Monoclinic AlIn3Ga4P6Sb2 from first principles

This crystal was built from In2Ga2P3Sb (R3m; itself made from InP by substitution) by replacing 25% of the In by Al in an ordered pattern.

Method
We optimised the atoms and lattice with plane-wave r2SCAN in VASP, keeping the symmetry. We then ran the hybrid HSE06 (VASP) on the result. For comparison we relaxed it with PBEsol (VASP).

Computing times, on virtual CPUs of a shared Intel Xeon server
Method | k-points | One run
r2SCAN (VASP) | 8×5×3 | 3.2 min on 16 CPUs
PBEsol (VASP) | 8×5×3 | 3.2 min on 8 CPUs
r2SCAN-L (VASP) | 8×5×3 | 6.8 min on 4 CPUs
HSE06 (VASP) | 5×3×2 | 29 min on 16 CPUs
One run is the wall time to compute the 16-atom cell from scratch, at fixed geometry with those k-points, plus any analysis of its bands, orbitals and charges, which differs between methods.

Spin-orbit coupling is left out of the properties listed below, though the crystal holds Sb. The formation energy's elemental references include orthorhombic P.

Properties
Band gap (eV): r2SCAN gives 0.05, HSE06 gives 0.41, PBEsol gives 0.00
Formation energy (eV/atom): r2SCAN gives −0.365, PBEsol gives −0.230
Volume per atom (Å³): r2SCAN gives 24.37, PBEsol gives 24.13

The r2SCAN gap is so narrow that the bands may be crossed or inverted. The tight-binding model GFN1-xTB has no result, as it failed a test of convergence.

Stability
At 0 K, the machine-learned potential PET-OMat-S finds no imaginary vibration in a supercell of 32 atoms.

Structure
The crystal is monoclinic (Pm). Its primitive cell in fractional coordinates:
a, b, c = 4.096, 7.096, 13.62 Å; α, β, γ = 99.98°, 90°, 90°
P 0 0.8292 0.4416
P 0.5 0.2971 0.4379
P 0.5 0.0581 0.675
P 0 0.5625 0.6865
P 0 0.3115 0.9382
P 0.5 0.8142 0.9396
Ga 0 0.9972 0.9914
Ga 0.5 0.4969 0.9919
Ga 0 0.7578 0.2654
Ga 0.5 0.2516 0.2631
Al 0.5 0.9994 0.4977
In 0 0.4999 0.4977
In 0 0.2457 0.7465
In 0.5 0.7529 0.7491
Sb 0 0.0623 0.1874
Sb 0.5 0.5637 0.1909